Relaxed structures: AuPb3

The amount of Si in AuPb3 was varied, by putting it in place of one Pb atom (2-fold site) in cells of 32 and 16 atoms. In each cell the atoms and the lattice relaxed.

AuPb3 (I-42m), relaxed in r2SCAN:
{"group": "I-42m", "cell": {"a": 12.117, "c": 5.994}, "sites": [["Au", "8f", 0, 0.2946, 0], ["Pb", "8g", 0, 0.3601, 0.5], ["Pb", "8i", 0.0958, 0.0958, 0.7468], ["Pb", "8i", 0.2017, 0.2017, 0.2262]]}

AuPb3 (I-42m), relaxed in HSE06:
{"group": "I-42m", "cell": {"a": 12.109, "c": 5.978}, "sites": [["Au", "8f", 0, 0.2938, 0], ["Pb", "8g", 0, 0.3603, 0.5], ["Pb", "8i", 0.0955, 0.0955, 0.7452], ["Pb", "8i", 0.2016, 0.2016, 0.2306]]}

Si substituting for Pb (2-fold site) in AuPb3 (I-42m), 4.17% Si, relaxed in r2SCAN:
32
Lattice="-5.9714 5.9454 2.9979 6.0749 6.0882 2.9193 0.0782 0.0817 -11.9977" pbc="T T T"
Pb -1.064 1.233 -10.359
Pb -0.001 4.467 -9.006
Au 2.653 6.196 -8.998
Pb 3.321 3.355 -8.465
Pb 1.865 5.982 -6.069
Au 0.068 3.571 -6.006
Pb -1.597 6.044 -6.03
Au 0.213 8.527 -5.994
Pb 4.928 4.971 -4.533
Pb 3.7 8.488 -4.479
Pb -4.808 7.094 -4.414
Pb 1.294 10.918 -4.416
Pb 0.003 7.805 -3.082
Pb 0.102 4.374 -3.014
Au -2.395 5.986 -2.972
Au 2.499 6.136 -2.985
Pb 1.206 1.223 -1.747
Pb -3.35 8.534 -1.696
Pb 4.951 7.259 -1.587
Pb 3.671 3.706 -1.537
Pb 2.544 9.603 -1.43
Pb -2.283 2.486 -1.215
Pb -1.548 5.941 0.024
Pb 1.797 6.099 0.037
Au 0.076 8.512 -0.004
Au 0.305 3.447 0.13
Pb 1.3 10.892 1.409
Pb -3.567 3.703 1.738
Pb 0.095 7.759 3.04
Au -2.553 6.246 3.09
Si -3.521 8.392 3.84
Pb -1.003 10.901 4.358

Si substituting for Pb (2-fold site) in AuPb3 (I-42m), 4.17% Si, relaxed in PBEsol:
32
Lattice="-5.9013 5.8826 2.9511 5.9785 5.9929 2.8851 0.0651 0.09 -11.8529" pbc="T T T"
Pb -1.047 1.253 -10.255
Pb 0.029 4.413 -8.906
Au 2.597 6.126 -8.893
Pb 3.351 3.4 -8.018
Au 0.038 3.536 -5.955
Pb 1.802 5.941 -5.991
Pb -1.617 6.02 -5.967
Au 0.193 8.455 -5.935
Pb 4.821 4.87 -4.551
Pb -4.784 7.016 -4.471
Pb -1.097 1.159 -4.432
Pb 3.613 8.401 -4.435
Pb 1.253 10.821 -4.395
Pb 0.099 4.284 -2.984
Au -2.387 5.897 -2.974
Au 2.49 6.034 -2.976
Pb 0.001 7.69 -3.041
Pb 1.104 1.116 -1.664
Pb -3.359 8.383 -1.702
Pb 3.495 3.548 -1.574
Pb 2.492 9.477 -1.446
Pb -2.24 2.467 -1.26
Pb -1.561 5.879 0.01
Pb 1.784 6.049 0.003
Au 0.035 8.429 -0.041
Au 0.351 3.412 0.113
Pb 1.254 10.75 1.411
Pb -3.49 3.648 1.673
Au -2.529 6.212 3.038
Pb 0.089 7.684 2.952
Si -3.439 8.339 3.974
Pb -1.13 10.647 4.278

Si substituting for Pb (2-fold site) in AuPb3 (I-42m), 4.17% Si, relaxed in HSE06:
32
Lattice="-5.9605 5.9361 2.9851 6.0532 6.0669 2.9092 0.0751 0.0965 -11.9819" pbc="T T T"
Pb -1.048 1.265 -10.355
Pb 0.017 4.468 -9.003
Au 2.649 6.203 -8.99
Pb 3.349 3.398 -8.274
Pb 1.841 5.989 -6.065
Au 0.053 3.568 -6.014
Pb -1.606 6.067 -6.038
Au 0.213 8.545 -6.001
Pb 4.9 4.952 -4.561
Pb -4.817 7.08 -4.465
Pb 3.677 8.484 -4.494
Pb 1.284 10.93 -4.436
Pb -0.005 7.782 -3.09
Pb 0.106 4.358 -3.021
Au -2.406 5.964 -2.99
Au 2.51 6.121 -2.996
Pb 1.156 1.175 -1.704
Pb -3.362 8.498 -1.711
Pb 3.584 3.636 -1.559
Pb 4.944 7.237 -1.583
Pb 2.527 9.583 -1.463
Pb -2.26 2.488 -1.257
Pb -1.552 5.933 0.017
Pb 1.8 6.105 0.016
Au 0.056 8.512 -0.029
Au 0.345 3.448 0.117
Pb 1.279 10.873 1.404
Pb -3.542 3.691 1.7
Pb 0.089 7.752 3.001
Au -2.554 6.255 3.069
Si -3.488 8.393 3.943
Pb -1.078 10.807 4.32

Si substituting for Pb (2-fold site) in AuPb3 (I-42m), 8.33% Si, relaxed in r2SCAN:
16
Lattice="0.0645 0.0645 -5.9502 5.999 -5.9345 -2.9751 -6.0229 -6.0229 -2.8453" pbc="T T T"
Pb -1.094 -10.734 -10.174
Pb -0.009 -7.525 -8.804
Au 2.584 -5.861 -8.81
Pb -4.8 -7.093 -7.199
Pb -2.328 -9.457 -7.021
Pb 1.781 -5.881 -5.887
Pb -1.591 -6.008 -5.828
Au 0.074 -3.415 -5.835
Au 0.312 -8.487 -5.713
Pb -2.753 -2.753 -5
Pb -5.084 -5.084 -4.254
Pb -3.523 -8.327 -4.046
Pb 0.053 -4.218 -2.912
Au -2.552 -5.687 -2.738
Si -3.452 -3.452 -2.064
Pb -1.401 -1.401 -1.668

Si substituting for Pb (2-fold site) in AuPb3 (I-42m), 8.33% Si, relaxed in PBEsol:
16
Lattice="0.0534 0.0534 -5.8716 5.9222 -5.8688 -2.9358 -5.9552 -5.9552 -2.8288" pbc="T T T"
Pb -1.099 -10.627 -10.068
Pb 0.005 -7.478 -8.702
Au 2.538 -5.798 -8.724
Pb -4.758 -7.022 -7.132
Pb -2.315 -9.366 -7.015
Pb -1.609 -5.917 -5.766
Pb 1.746 -5.833 -5.827
Au 0.071 -3.384 -5.789
Au 0.288 -8.417 -5.674
Pb -2.665 -2.665 -4.779
Pb -4.999 -4.999 -4.318
Pb -3.497 -8.237 -4.079
Pb 0.036 -4.176 -2.891
Au -2.548 -5.634 -2.738
Si -3.473 -3.473 -1.874
Pb -1.366 -1.366 -1.629

Si substituting for Pb (2-fold site) in AuPb3 (I-42m), 8.33% Si, relaxed in HSE06:
16
Lattice="0.0615 0.0615 -5.9319 5.9955 -5.934 -2.9659 -6.0118 -6.0118 -2.8423" pbc="T T T"
Pb -1.085 -10.728 -10.151
Pb 0.006 -7.53 -8.784
Au 2.585 -5.854 -8.799
Pb -4.794 -7.081 -7.185
Pb -2.324 -9.453 -7.045
Pb 1.773 -5.888 -5.879
Pb -1.596 -5.99 -5.818
Au 0.08 -3.41 -5.834
Au 0.312 -8.494 -5.714
Pb -2.711 -2.711 -4.883
Pb -5.059 -5.059 -4.287
Pb -3.519 -8.319 -4.08
Pb 0.046 -4.222 -2.913
Au -2.56 -5.683 -2.748
Si -3.475 -3.475 -1.961
Pb -1.393 -1.393 -1.66
